Relaxed structures: Sn2Si3C4Ge

Biaxial strain was applied to Sn2Si3C4Ge in the (001) plane. Positive strain is tensile. Indices refer to the conventional cell of the ordered crystal (Cm). On the hexagonal axes of the simpler crystal in which C and Si aren't told apart, (001) is of the type {0001}. The atoms and the rest of the lattice relaxed, so that the only stress is the imposed one.

Sn2Si3C4Ge (Cm), relaxed in r2SCAN+rVV10 (doubtful: the k-mesh, or the interpolation on it, may be too coarse):
{"group": "Cm", "cell": {"a": 5.914, "b": 3.415, "c": 14.411, "beta": 97.85}, "sites": [["C", "2a", 0.0019, 0, 0.0056], ["C", "2a", 0.1988, 0, 0.5964], ["C", "2a", 0.2951, 0.5, 0.3855], ["C", "2a", 0.4057, 0, 0.2169], ["Ge", "2a", 0.101, 0.5, 0.8032], ["Si", "2a", 0.1562, 0.5, 0.9685], ["Si", "2a", 0.2421, 0, 0.7264], ["Si", "2a", 0.4489, 0, 0.3468], ["Sn", "2a", 0.0538, 0, 0.1611], ["Sn", "2a", 0.3465, 0.5, 0.5397]]}

Sn2Si3C4Ge (Cm), +1% biaxial strain in the (001) plane, relaxed in r2SCAN (doubtful: the k-mesh, or the interpolation on it, may be too coarse):
{"group": "Cm", "cell": {"a": 5.986, "b": 3.461, "c": 14.38, "beta": 97.94}, "sites": [["C", "2a", 0.0944, 0.5, 0.7836], ["C", "2a", 0.2048, 0, 0.6144], ["C", "2a", 0.3013, 0.5, 0.4038], ["C", "2a", 0.4981, 0.5, 0.9944], ["Ge", "2a", 0.3993, 0, 0.1979], ["Si", "2a", 0.051, 0.5, 0.6532], ["Si", "2a", 0.2578, 0.5, 0.273], ["Si", "2a", 0.3438, 0, 0.0318], ["Sn", "2a", 0.1533, 0, 0.4595], ["Sn", "2a", 0.4461, 0.5, 0.8384]]}

Sn2Si3C4Ge (Cm), +1% biaxial strain in the (001) plane, relaxed in PBEsol (doubtful: the k-mesh, or the interpolation on it, may be too coarse):
{"group": "Cm", "cell": {"a": 5.944, "b": 3.43, "c": 14.412, "beta": 97.91}, "sites": [["C", "2a", 0.0019, 0, 0.006], ["C", "2a", 0.1985, 0, 0.5954], ["C", "2a", 0.295, 0.5, 0.385], ["C", "2a", 0.4056, 0, 0.2167], ["Ge", "2a", 0.1013, 0.5, 0.8039], ["Si", "2a", 0.1567, 0.5, 0.9701], ["Si", "2a", 0.2419, 0, 0.7255], ["Si", "2a", 0.4489, 0, 0.3468], ["Sn", "2a", 0.0539, 0, 0.1616], ["Sn", "2a", 0.3464, 0.5, 0.539]]}

Sn2Si3C4Ge (Cm), +2% biaxial strain in the (001) plane, relaxed in r2SCAN (doubtful: the k-mesh, or the interpolation on it, may be too coarse):
{"group": "Cm", "cell": {"a": 6.045, "b": 3.495, "c": 14.338, "beta": 98.05}, "sites": [["C", "2a", 0.0019, 0, 0.0056], ["C", "2a", 0.1986, 0, 0.5959], ["C", "2a", 0.2952, 0.5, 0.3857], ["C", "2a", 0.4054, 0, 0.2159], ["Ge", "2a", 0.1005, 0.5, 0.8015], ["Si", "2a", 0.1562, 0.5, 0.9683], ["Si", "2a", 0.2423, 0, 0.7274], ["Si", "2a", 0.449, 0, 0.3468], ["Sn", "2a", 0.054, 0, 0.162], ["Sn", "2a", 0.3469, 0.5, 0.541]]}

Sn2Si3C4Ge (Cm), +2% biaxial strain in the (001) plane, relaxed in PBEsol (doubtful: the k-mesh, or the interpolation on it, may be too coarse):
{"group": "Cm", "cell": {"a": 6.003, "b": 3.464, "c": 14.353, "beta": 98.01}, "sites": [["C", "2a", 0.002, 0, 0.0059], ["C", "2a", 0.1984, 0, 0.5953], ["C", "2a", 0.295, 0.5, 0.3851], ["C", "2a", 0.4055, 0, 0.2162], ["Ge", "2a", 0.1008, 0.5, 0.8029], ["Si", "2a", 0.1565, 0.5, 0.9696], ["Si", "2a", 0.2421, 0, 0.7263], ["Si", "2a", 0.449, 0, 0.347], ["Sn", "2a", 0.0541, 0, 0.1619], ["Sn", "2a", 0.3466, 0.5, 0.5399]]}

Sn2Si3C4Ge (Cm), +3% biaxial strain in the (001) plane, relaxed in r2SCAN (doubtful: the k-mesh, or the interpolation on it, may be too coarse):
{"group": "Cm", "cell": {"a": 6.104, "b": 3.529, "c": 14.292, "beta": 98.16}, "sites": [["C", "2a", 0.0948, 0.5, 0.7845], ["C", "2a", 0.2048, 0, 0.6142], ["C", "2a", 0.3014, 0.5, 0.4042], ["C", "2a", 0.4981, 0.5, 0.9944], ["Ge", "2a", 0.3998, 0, 0.1993], ["Si", "2a", 0.051, 0.5, 0.6532], ["Si", "2a", 0.2576, 0.5, 0.272], ["Si", "2a", 0.3438, 0, 0.0319], ["Sn", "2a", 0.1529, 0, 0.4584], ["Sn", "2a", 0.4459, 0.5, 0.8377]]}

Sn2Si3C4Ge (Cm), +3% biaxial strain in the (001) plane, relaxed in PBEsol (doubtful: the k-mesh, or the interpolation on it, may be too coarse):
{"group": "Cm", "cell": {"a": 6.062, "b": 3.498, "c": 14.301, "beta": 98.12}, "sites": [["C", "2a", 0.002, 0, 0.0058], ["C", "2a", 0.1983, 0, 0.5951], ["C", "2a", 0.295, 0.5, 0.3852], ["C", "2a", 0.4053, 0, 0.2157], ["Ge", "2a", 0.1006, 0.5, 0.802], ["Si", "2a", 0.1564, 0.5, 0.9693], ["Si", "2a", 0.2423, 0, 0.727], ["Si", "2a", 0.449, 0, 0.3471], ["Sn", "2a", 0.0542, 0, 0.1623], ["Sn", "2a", 0.3469, 0.5, 0.5406]]}

Sn2Si3C4Ge (Cm), +3% biaxial strain in the (001) plane, relaxed in r2SCAN+rVV10 (doubtful: the k-mesh, or the interpolation on it, may be too coarse):
{"group": "Cm", "cell": {"a": 6.09, "b": 3.518, "c": 14.271, "beta": 98.16}, "sites": [["C", "2a", 0.0948, 0.5, 0.7845], ["C", "2a", 0.2048, 0, 0.6144], ["C", "2a", 0.3014, 0.5, 0.4043], ["C", "2a", 0.4982, 0.5, 0.9945], ["Ge", "2a", 0.3997, 0, 0.199], ["Si", "2a", 0.051, 0.5, 0.6531], ["Si", "2a", 0.2575, 0.5, 0.2722], ["Si", "2a", 0.3439, 0, 0.0317], ["Sn", "2a", 0.1529, 0, 0.4586], ["Sn", "2a", 0.4459, 0.5, 0.8377]]}

Sn2Si3C4Ge (Cm), +3% biaxial strain in the (001) plane, other dimensions held, relaxed in r2SCAN (doubtful: the k-mesh, or the interpolation on it, may be too coarse):
{"group": "Cm", "cell": {"a": 6.104, "b": 3.529, "c": 14.436, "beta": 98.04}, "sites": [["C", "2a", 0.002, 0, 0.0059], ["C", "2a", 0.1987, 0, 0.596], ["C", "2a", 0.2952, 0.5, 0.3859], ["C", "2a", 0.4055, 0, 0.216], ["Ge", "2a", 0.1002, 0.5, 0.8007], ["Si", "2a", 0.1561, 0.5, 0.968], ["Si", "2a", 0.2423, 0, 0.7274], ["Si", "2a", 0.4489, 0, 0.3466], ["Sn", "2a", 0.0541, 0, 0.1622], ["Sn", "2a", 0.347, 0.5, 0.5413]]}

Sn2Si3C4Ge (Cm), +3% biaxial strain in the (001) plane, other dimensions held, relaxed in PBEsol (doubtful: the k-mesh, or the interpolation on it, may be too coarse):
{"group": "Cm", "cell": {"a": 6.062, "b": 3.498, "c": 14.497, "beta": 98.07}, "sites": [["C", "2a", 0.0946, 0.5, 0.7837], ["C", "2a", 0.2048, 0, 0.6145], ["C", "2a", 0.3015, 0.5, 0.4046], ["C", "2a", 0.498, 0.5, 0.9938], ["Ge", "2a", 0.3993, 0, 0.1981], ["Si", "2a", 0.051, 0.5, 0.6532], ["Si", "2a", 0.2578, 0.5, 0.2737], ["Si", "2a", 0.3437, 0, 0.0308], ["Sn", "2a", 0.1533, 0, 0.4598], ["Sn", "2a", 0.446, 0.5, 0.8378]]}
